Relaxed structures: LaFeRhSi2

In LaFeRhSi2, a fraction x of the Rh atoms was replaced by Mn. Every composition used one cell of 10 atoms with 2 of these sites, and the atoms and the lattice relaxed.

LaFeRhSi2 (F222), relaxed in PBEsol (our DFT code):
{"group": "F222", "cell": {"a": 5.741, "b": 5.743, "c": 10.011}, "sites": [["Fe", "4d", 0.25, 0.25, 0.75], ["La", "4a", 0, 0, 0], ["Rh", "4c", 0.25, 0.25, 0.25], ["Si", "8g", 0, 0, 0.3651]]}

LaFeRhSi2 (started in F222), relaxed in GAM (VASP):
{"group": "I-4m2", "cell": {"a": 4.073, "c": 9.729}, "sites": [["Fe", "2c", 0, 0.5, 0.25], ["La", "2a", 0, 0, 0], ["Rh", "2d", 0, 0.5, 0.75], ["Si", "4e", 0, 0, 0.3719]]}

LaFeRhSi2 (F222), relaxed in r2SCAN (our DFT code):
{"group": "F222", "cell": {"a": 5.793, "b": 5.793, "c": 10.129}, "sites": [["Fe", "4d", 0.25, 0.25, 0.75], ["La", "4a", 0, 0, 0], ["Rh", "4c", 0.25, 0.25, 0.25], ["Si", "8g", 0, 0, 0.3617]]}

LaFeRhSi2 (F222), relaxed in HSE06 (our DFT code):
{"group": "F222", "cell": {"a": 5.8, "b": 5.801, "c": 9.974}, "sites": [["Fe", "4d", 0.25, 0.25, 0.75], ["La", "4a", 0, 0, 0], ["Rh", "4c", 0.25, 0.25, 0.25], ["Si", "8g", 0, 0, 0.3604]]}

LaFeMnSi2 (F222), spin-polarized, relaxed in PBEsol (our DFT code):
{"group": "F222", "cell": {"a": 5.607, "b": 5.609, "c": 10.286}, "sites": [["Fe", "4c", 0.25, 0.25, 0.25], ["La", "4a", 0, 0, 0], ["Mn", "4d", 0.25, 0.25, 0.75], ["Si", "8g", 0, 0, 0.3681]]}

LaFeMnSi2 (F222), spin-polarized, relaxed in r2SCAN (our DFT code) (doubtful):
{"group": "F222", "cell": {"a": 5.869, "b": 5.871, "c": 10.166}, "sites": [["Fe", "4c", 0.25, 0.25, 0.25], ["La", "4a", 0, 0, 0], ["Mn", "4d", 0.25, 0.25, 0.75], ["Si", "8g", 0, 0, 0.3723]]}
